TiTa2Mo4 (Fmm2)

This crystal was built from TiNb2Mo4 (Fmm2; itself made from Mo by substitution) by replacing Nb by Ta.

We optimised the atoms and lattice with plane-wave PBEsol, keeping the symmetry. For comparison we relaxed it with the machine-learned potential PET-OMAD-S.

Computing times, on virtual CPUs of a shared Intel Xeon (Granite Rapids) server
Method | k-points | One run
PBEsol | 15×15×3 | 3.6 min on 2 CPUs
r2SCAN | 15×15×3 | 4.5 min on 1 CPU
PET-OMAD-S | n/a | under 1 s on 1 CPU
One run is the wall time to compute the 7-atom cell from scratch, at fixed geometry with those k-points, plus any analysis of its bands, orbitals and charges, which differs between methods.

The density of states is a broadened average over interpolated bands, and can be 20% or more from the value at the Fermi level itself.

{"space_group": "Fmm2 (No. 42)", "abc_angstrom": [3.171, 4.547, 31.103], "angles": [90, 90, 90], "sites": [["Ti", "4a", 0, 0, 0.4312], ["Ta", "4a", 0, 0, 0.5719], ["Ta", "4a", 0, 0, 0.8555], ["Mo", "4a", 0, 0, 0.9998], ["Mo", "4a", 0, 0, 0.1446], ["Mo", "4a", 0, 0, 0.7139], ["Mo", "4a", 0, 0, 0.2831]]}

Formation energy (eV/atom): PBEsol gives −0.053, PET-OMAD-S gives −0.041
Volume per atom (Å³): PBEsol gives 16.02, PET-OMAD-S gives 16.01
Density of states at E_F (states/eV per atom): PBEsol gives 0.86

It has no band gap in PBEsol, and the states at the Fermi level are mainly Mo d, Ti d and Ta d.

At 0 K, PET-OMAD-S finds almost no stiffness against one strain.